Relaxed structures: Ni6Cu3Sn2Sb

In Ni6Cu3Sn2Sb, one Ni atom in 24 (next to 4 Cu, 1 Sb and 3 Sn) was replaced by Li, Pd or Au. All runs used one cell of 48 atoms, in which the atoms and the lattice relaxed.

Ni6Cu3Sn2Sb (P-3m1), relaxed in PBEsol:
{"group": "P-3m1", "cell": {"a": 4.173, "c": 10.205}, "sites": [["Cu", "1a", 0, 0, 0], ["Cu", "2d", "1/3", "2/3", 0.6708], ["Ni", "2c", 0, 0, 0.252], ["Ni", "2d", "1/3", "2/3", 0.4198], ["Ni", "2d", "1/3", "2/3", 0.9179], ["Sb", "1b", 0, 0, 0.5], ["Sn", "2d", "1/3", "2/3", 0.167]]}

Ni6Cu3Sn2Sb (P-3m1), relaxed in HSE06:
{"group": "P-3m1", "cell": {"a": 4.195, "c": 10.248}, "sites": [["Cu", "1a", 0, 0, 0], ["Cu", "2d", "1/3", "2/3", 0.6701], ["Ni", "2c", 0, 0, 0.2523], ["Ni", "2d", "1/3", "2/3", 0.4199], ["Ni", "2d", "1/3", "2/3", 0.9174], ["Sb", "1b", 0, 0, 0.5], ["Sn", "2d", "1/3", "2/3", 0.1667]]}

Ni6Cu3Sn2Sb (P-3m1), relaxed in HSE12s:
{"group": "P-3m1", "cell": {"a": 4.187, "c": 10.226}, "sites": [["Cu", "1a", 0, 0, 0], ["Cu", "2d", "1/3", "2/3", 0.6698], ["Ni", "2c", 0, 0, 0.2524], ["Ni", "2d", "1/3", "2/3", 0.4198], ["Ni", "2d", "1/3", "2/3", 0.9171], ["Sb", "1b", 0, 0, 0.5], ["Sn", "2d", "1/3", "2/3", 0.1666]]}

Li substituting for Ni (next to 4 Cu, 1 Sb and 3 Sn) in Ni6Cu3Sn2Sb (P-3m1), 1 in 24, relaxed in r2SCAN:
{"group": "P3m1", "cell": {"a": 8.385, "c": 10.26}, "sites": [["Cu", "1a", 0, 0, 0.9962], ["Cu", "1b", "1/3", "2/3", 0.6714], ["Cu", "1c", "2/3", "1/3", 0.3242], ["Cu", "3d", 0.0027, 0.5013, 0.001], ["Cu", "3d", 0.1664, 0.3327, 0.3306], ["Cu", "3d", 0.3345, 0.1673, 0.6706], ["Li", "1a", 0, 0, 0.2462], ["Ni", "1a", 0, 0, 0.7467], ["Ni", "1b", "1/3", "2/3", 0.4216], ["Ni", "1b", "1/3", "2/3", 0.9173], ["Ni", "1c", "2/3", "1/3", 0.072], ["Ni", "1c", "2/3", "1/3", 0.5739], ["Ni", "3d", 0.0034, 0.5017, 0.7499], ["Ni", "3d", 0.0054, 0.5027, 0.2553], ["Ni", "3d", 0.165, 0.3299, 0.0849], ["Ni", "3d", 0.1677, 0.3355, 0.5818], ["Ni", "3d", 0.3327, 0.1663, 0.418], ["Ni", "3d", 0.3351, 0.1675, 0.9173], ["Sb", "1a", 0, 0, 0.5028], ["Sb", "3d", 0.5002, 0.0004, 0.5016], ["Sn", "1b", "1/3", "2/3", 0.1659], ["Sn", "1c", "2/3", "1/3", 0.8267], ["Sn", "3d", 0.1659, 0.3319, 0.8347], ["Sn", "3d", 0.3425, 0.1712, 0.1658]]}

Li substituting for Ni (next to 4 Cu, 1 Sb and 3 Sn) in Ni6Cu3Sn2Sb (P-3m1), 1 in 24, relaxed in PBEsol:
{"group": "P3m1", "cell": {"a": 8.354, "c": 10.226}, "sites": [["Cu", "1a", 0, 0, 0.9953], ["Cu", "1b", "1/3", "2/3", 0.67], ["Cu", "1c", "2/3", "1/3", 0.3231], ["Cu", "3d", 0.0033, 0.5016, 0.0015], ["Cu", "3d", 0.1656, 0.3312, 0.3312], ["Cu", "3d", 0.3354, 0.1677, 0.6707], ["Li", "1a", 0, 0, 0.2444], ["Ni", "1a", 0, 0, 0.7449], ["Ni", "1b", "1/3", "2/3", 0.4197], ["Ni", "1b", "1/3", "2/3", 0.9158], ["Ni", "1c", "2/3", "1/3", 0.0704], ["Ni", "1c", "2/3", "1/3", 0.572], ["Ni", "3d", 0.0045, 0.5023, 0.7506], ["Ni", "3d", 0.0065, 0.5033, 0.256], ["Ni", "3d", 0.1645, 0.3289, 0.0853], ["Ni", "3d", 0.1671, 0.3342, 0.5824], ["Ni", "3d", 0.3341, 0.167, 0.4187], ["Ni", "3d", 0.3362, 0.1681, 0.9179], ["Sb", "1a", 0, 0, 0.5009], ["Sb", "3d", 0.0006, 0.5003, 0.5022], ["Sn", "1b", "1/3", "2/3", 0.1646], ["Sn", "1c", "2/3", "1/3", 0.825], ["Sn", "3d", 0.1654, 0.3309, 0.8351], ["Sn", "3d", 0.3431, 0.1715, 0.1665]]}

Li substituting for Ni (next to 4 Cu, 1 Sb and 3 Sn) in Ni6Cu3Sn2Sb (P-3m1), 1 in 24, relaxed in HSE06:
{"group": "P3m1", "cell": {"a": 8.399, "c": 10.269}, "sites": [["Cu", "1a", 0, 0, 0.9987], ["Cu", "1b", "1/3", "2/3", 0.671], ["Cu", "1c", "2/3", "1/3", 0.3266], ["Cu", "3d", 0.0028, 0.5014, 0.0004], ["Cu", "3d", 0.166, 0.332, 0.3309], ["Cu", "3d", 0.3329, 0.1664, 0.6694], ["Li", "1a", 0, 0, 0.2487], ["Ni", "1a", 0, 0, 0.7506], ["Ni", "1b", "1/3", "2/3", 0.4225], ["Ni", "1b", "1/3", "2/3", 0.9172], ["Ni", "1c", "2/3", "1/3", 0.0729], ["Ni", "1c", "2/3", "1/3", 0.5769], ["Ni", "3d", 0.0022, 0.5011, 0.7481], ["Ni", "3d", 0.0057, 0.5028, 0.2551], ["Ni", "3d", 0.1649, 0.3298, 0.0853], ["Ni", "3d", 0.1688, 0.3377, 0.5807], ["Ni", "3d", 0.3303, 0.1652, 0.4178], ["Ni", "3d", 0.3336, 0.1668, 0.9166], ["Sb", "1a", 0, 0, 0.5072], ["Sb", "3d", 0.5012, 0.0024, 0.5004], ["Sn", "1b", "1/3", "2/3", 0.1657], ["Sn", "1c", "2/3", "1/3", 0.8285], ["Sn", "3d", 0.1665, 0.3331, 0.8345], ["Sn", "3d", 0.3443, 0.1721, 0.1652]]}

Pd substituting for Ni (next to 4 Cu, 1 Sb and 3 Sn) in Ni6Cu3Sn2Sb (P-3m1), 1 in 24, relaxed in r2SCAN:
{"group": "P3m1", "cell": {"a": 8.399, "c": 10.276}, "sites": [["Cu", "1a", 0, 0, 0.9967], ["Cu", "1b", "1/3", "2/3", 0.6738], ["Cu", "1c", "2/3", "1/3", 0.3263], ["Cu", "3d", 0.0016, 0.5008, 0.999], ["Cu", "3d", 0.1717, 0.3434, 0.3318], ["Cu", "3d", 0.3322, 0.1661, 0.6703], ["Ni", "1a", 0, 0, 0.7554], ["Ni", "1b", "1/3", "2/3", 0.4251], ["Ni", "1b", "1/3", "2/3", 0.9196], ["Ni", "1c", "2/3", "1/3", 0.0736], ["Ni", "1c", "2/3", "1/3", 0.578], ["Ni", "3d", 0.0008, 0.5004, 0.7466], ["Ni", "3d", 0.001, 0.5005, 0.2515], ["Ni", "3d", 0.1664, 0.3329, 0.0839], ["Ni", "3d", 0.1688, 0.3377, 0.5815], ["Ni", "3d", 0.3306, 0.1653, 0.4187], ["Ni", "3d", 0.3345, 0.1673, 0.916], ["Pd", "1a", 0, 0, 0.2538], ["Sb", "1a", 0, 0, 0.5117], ["Sb", "3d", 0.501, 0.0021, 0.4989], ["Sn", "1b", "1/3", "2/3", 0.1681], ["Sn", "1c", "2/3", "1/3", 0.8283], ["Sn", "3d", 0.1674, 0.3348, 0.8343], ["Sn", "3d", 0.3425, 0.1713, 0.164]]}

Pd substituting for Ni (next to 4 Cu, 1 Sb and 3 Sn) in Ni6Cu3Sn2Sb (P-3m1), 1 in 24, relaxed in PBEsol:
{"group": "P3m1", "cell": {"a": 8.368, "c": 10.239}, "sites": [["Cu", "1a", 0, 0, 0.9971], ["Cu", "1b", "1/3", "2/3", 0.674], ["Cu", "1c", "2/3", "1/3", 0.3265], ["Cu", "3d", 0.0016, 0.5008, 0.999], ["Cu", "3d", 0.1716, 0.3433, 0.3321], ["Cu", "3d", 0.3321, 0.1661, 0.6698], ["Ni", "1a", 0, 0, 0.7557], ["Ni", "1b", "1/3", "2/3", 0.4256], ["Ni", "1b", "1/3", "2/3", 0.92], ["Ni", "1c", "2/3", "1/3", 0.0733], ["Ni", "1c", "2/3", "1/3", 0.5777], ["Ni", "3d", 0.0008, 0.5004, 0.7464], ["Ni", "3d", 0.0009, 0.5004, 0.2514], ["Ni", "3d", 0.1664, 0.3328, 0.0842], ["Ni", "3d", 0.169, 0.338, 0.5816], ["Ni", "3d", 0.3302, 0.1651, 0.4184], ["Ni", "3d", 0.3347, 0.1673, 0.9158], ["Pd", "1a", 0, 0, 0.2543], ["Sb", "1a", 0, 0, 0.5118], ["Sb", "3d", 0.5011, 0.0022, 0.4988], ["Sn", "1b", "1/3", "2/3", 0.1685], ["Sn", "1c", "2/3", "1/3", 0.8279], ["Sn", "3d", 0.1675, 0.335, 0.8344], ["Sn", "3d", 0.3423, 0.1712, 0.1639]]}

Pd substituting for Ni (next to 4 Cu, 1 Sb and 3 Sn) in Ni6Cu3Sn2Sb (P-3m1), 1 in 24, relaxed in HSE06:
{"group": "P3m1", "cell": {"a": 8.412, "c": 10.284}, "sites": [["Cu", "1a", 0, 0, 0.996], ["Cu", "1b", "1/3", "2/3", 0.6724], ["Cu", "1c", "2/3", "1/3", 0.3281], ["Cu", "3d", 0.0021, 0.501, 0.9992], ["Cu", "3d", 0.1713, 0.3426, 0.3326], ["Cu", "3d", 0.3324, 0.1662, 0.6694], ["Ni", "1a", 0, 0, 0.7538], ["Ni", "1b", "1/3", "2/3", 0.4243], ["Ni", "1b", "1/3", "2/3", 0.9183], ["Ni", "1c", "2/3", "1/3", 0.0749], ["Ni", "1c", "2/3", "1/3", 0.5788], ["Ni", "3d", 0.0006, 0.5003, 0.7464], ["Ni", "3d", 0.0013, 0.5006, 0.2521], ["Ni", "3d", 0.1657, 0.3315, 0.0843], ["Ni", "3d", 0.1684, 0.3368, 0.5813], ["Ni", "3d", 0.3301, 0.1651, 0.419], ["Ni", "3d", 0.3347, 0.1674, 0.9158], ["Pd", "1a", 0, 0, 0.2529], ["Sb", "1a", 0, 0, 0.511], ["Sb", "3d", 0.501, 0.002, 0.4991], ["Sn", "1b", "1/3", "2/3", 0.167], ["Sn", "1c", "2/3", "1/3", 0.8292], ["Sn", "3d", 0.1672, 0.3344, 0.8344], ["Sn", "3d", 0.3433, 0.1716, 0.164]]}

Au substituting for Ni (next to 4 Cu, 1 Sb and 3 Sn) in Ni6Cu3Sn2Sb (P-3m1), 1 in 24, relaxed in r2SCAN:
{"group": "P3m1", "cell": {"a": 8.415, "c": 10.303}, "sites": [["Au", "1a", 0, 0, 0.2517], ["Cu", "1a", 0, 0, 0.9968], ["Cu", "1b", "1/3", "2/3", 0.6726], ["Cu", "1c", "2/3", "1/3", 0.3238], ["Cu", "3d", 0.0043, 0.5022, 0.999], ["Cu", "3d", 0.172, 0.3439, "1/3"], ["Cu", "3d", 0.3323, 0.1662, 0.6706], ["Ni", "1a", 0, 0, 0.7614], ["Ni", "1b", "1/3", "2/3", 0.4239], ["Ni", "1b", "1/3", "2/3", 0.9169], ["Ni", "1c", "2/3", "1/3", 0.0618], ["Ni", "1c", "2/3", "1/3", 0.5736], ["Ni", "3d", 0.0036, 0.5018, 0.7466], ["Ni", "3d", 0.0053, 0.5026, 0.2534], ["Ni", "3d", 0.1654, 0.3309, 0.0861], ["Ni", "3d", 0.1698, 0.3395, 0.5821], ["Ni", "3d", 0.3297, 0.1649, 0.4191], ["Ni", "3d", 0.3364, 0.1682, 0.9157], ["Sb", "1a", 0, 0, 0.5196], ["Sb", "3d", 0.501, 0.002, 0.4993], ["Sn", "1b", "1/3", "2/3", 0.1655], ["Sn", "1c", "2/3", "1/3", 0.8214], ["Sn", "3d", 0.1673, 0.3345, 0.8357], ["Sn", "3d", 0.3528, 0.1764, 0.1628]]}

Au substituting for Ni (next to 4 Cu, 1 Sb and 3 Sn) in Ni6Cu3Sn2Sb (P-3m1), 1 in 24, relaxed in PBEsol:
{"group": "P3m1", "cell": {"a": 8.382, "c": 10.267}, "sites": [["Au", "1a", 0, 0, 0.2519], ["Cu", "1a", 0, 0, 0.9971], ["Cu", "1b", "1/3", "2/3", 0.6723], ["Cu", "1c", "2/3", "1/3", 0.3232], ["Cu", "3d", 0.0046, 0.5023, 0.9992], ["Cu", "3d", 0.1717, 0.3434, 0.3339], ["Cu", "3d", 0.3324, 0.1662, 0.6701], ["Ni", "1a", 0, 0, 0.7614], ["Ni", "1b", "1/3", "2/3", 0.4238], ["Ni", "1b", "1/3", "2/3", 0.9166], ["Ni", "1c", "2/3", "1/3", 0.0604], ["Ni", "1c", "2/3", "1/3", 0.5723], ["Ni", "3d", 0.004, 0.502, 0.7467], ["Ni", "3d", 0.0057, 0.5029, 0.2536], ["Ni", "3d", 0.1651, 0.3303, 0.0868], ["Ni", "3d", 0.1698, 0.3396, 0.5824], ["Ni", "3d", 0.3295, 0.1647, 0.4188], ["Ni", "3d", 0.337, 0.1685, 0.9155], ["Sb", "1a", 0, 0, 0.5196], ["Sb", "3d", 0.5009, 0.0018, 0.4994], ["Sn", "1b", "1/3", "2/3", 0.1653], ["Sn", "1c", "2/3", "1/3", 0.82], ["Sn", "3d", 0.1672, 0.3343, 0.8361], ["Sn", "3d", 0.3532, 0.1766, 0.1628]]}

Au substituting for Ni (next to 4 Cu, 1 Sb and 3 Sn) in Ni6Cu3Sn2Sb (P-3m1), 1 in 24, relaxed in HSE06:
{"group": "P3m1", "cell": {"a": 8.429, "c": 10.308}, "sites": [["Au", "1a", 0, 0, 0.2514], ["Cu", "1a", 0, 0, 0.9962], ["Cu", "1b", "1/3", "2/3", 0.6716], ["Cu", "1c", "2/3", "1/3", 0.3264], ["Cu", "3d", 0.0047, 0.5023, 0.999], ["Cu", "3d", 0.1718, 0.3436, 0.3339], ["Cu", "3d", 0.332, 0.166, 0.6696], ["Ni", "1a", 0, 0, 0.7602], ["Ni", "1b", "1/3", "2/3", 0.4241], ["Ni", "1b", "1/3", "2/3", 0.9157], ["Ni", "1c", "2/3", "1/3", 0.0646], ["Ni", "1c", "2/3", "1/3", 0.5761], ["Ni", "3d", 0.0026, 0.5013, 0.7459], ["Ni", "3d", 0.0049, 0.5025, 0.2534], ["Ni", "3d", 0.1646, 0.3292, 0.0867], ["Ni", "3d", 0.1696, 0.3392, 0.5817], ["Ni", "3d", 0.3283, 0.1641, 0.419], ["Ni", "3d", 0.3362, 0.1681, 0.9153], ["Sb", "1a", 0, 0, 0.5196], ["Sb", "3d", 0.5014, 0.0028, 0.499], ["Sn", "1b", "1/3", "2/3", 0.1647], ["Sn", "1c", "2/3", "1/3", 0.8237], ["Sn", "3d", 0.1673, 0.3345, 0.8357], ["Sn", "3d", 0.3533, 0.1766, 0.1626]]}

Au substituting for Ni (next to 4 Cu, 1 Sb and 3 Sn) in Ni6Cu3Sn2Sb (P-3m1), 1 in 24, relaxed in HSE12s:
{"group": "P3m1", "cell": {"a": 8.415, "c": 10.283}, "sites": [["Au", "1a", 0, 0, 0.2519], ["Cu", "1a", 0, 0, 0.9962], ["Cu", "1b", "1/3", "2/3", 0.6716], ["Cu", "1c", "2/3", "1/3", 0.3272], ["Cu", "3d", 0.0042, 0.5021, 0.9988], ["Cu", "3d", 0.172, 0.344, 0.3341], ["Cu", "3d", 0.3322, 0.1661, 0.6692], ["Ni", "1a", 0, 0, 0.7599], ["Ni", "1b", "1/3", "2/3", 0.4242], ["Ni", "1b", "1/3", "2/3", 0.9163], ["Ni", "1c", "2/3", "1/3", 0.0665], ["Ni", "1c", "2/3", "1/3", 0.5768], ["Ni", "3d", 0.0019, 0.501, 0.7458], ["Ni", "3d", 0.0038, 0.5019, 0.2531], ["Ni", "3d", 0.1648, 0.3296, 0.0865], ["Ni", "3d", 0.1693, 0.3385, 0.5819], ["Ni", "3d", 0.3285, 0.1642, 0.4188], ["Ni", "3d", 0.3358, 0.1679, 0.9149], ["Sb", "1a", 0, 0, 0.5197], ["Sb", "3d", 0.5013, 0.0026, 0.499], ["Sn", "1b", "1/3", "2/3", 0.1652], ["Sn", "1c", "2/3", "1/3", 0.8248], ["Sn", "3d", 0.1675, 0.3349, 0.8357], ["Sn", "3d", 0.3526, 0.1763, 0.1621]]}
